Relaxed structures: Ga4NPAs2

In Ga4NPAs2, every Ga atom was replaced by B, Al or In. Each began in the structure of Ga4NPAs2, and the atoms and the lattice relaxed within its symmetry.

Ga4NPAs2 (R3m), unstable to distortion according to a learned potential, relaxed in PBE (VASP):
{"group": "R3m", "cell": {"a": 3.834, "c": 37.616}, "sites": [["As", "3a", 0, 0, 0.4392], ["As", "3a", 0, 0, 0.6821], ["Ga", "3a", 0, 0, 0.2568], ["Ga", "3a", 0, 0, 0.5051], ["Ga", "3a", 0, 0, 0.7473], ["Ga", "3a", 0, 0, 0.9892], ["N", "3a", 0, 0, 0.9371], ["P", "3a", 0, 0, 0.1932]]}

Al4NPAs2 (R3m), held on the lattice of Ga4NPAs2, relaxed in PBE (VASP):
{"group": "R3m", "cell": {"a": 3.834, "c": 37.616}, "sites": [["Al", "3a", 0, 0, 0.012], ["Al", "3a", 0, 0, 0.253], ["Al", "3a", 0, 0, 0.4946], ["Al", "3a", 0, 0, 0.7423], ["As", "3a", 0, 0, 0.3189], ["As", "3a", 0, 0, 0.5608], ["N", "3a", 0, 0, 0.0626], ["P", "3a", 0, 0, 0.8057]]}
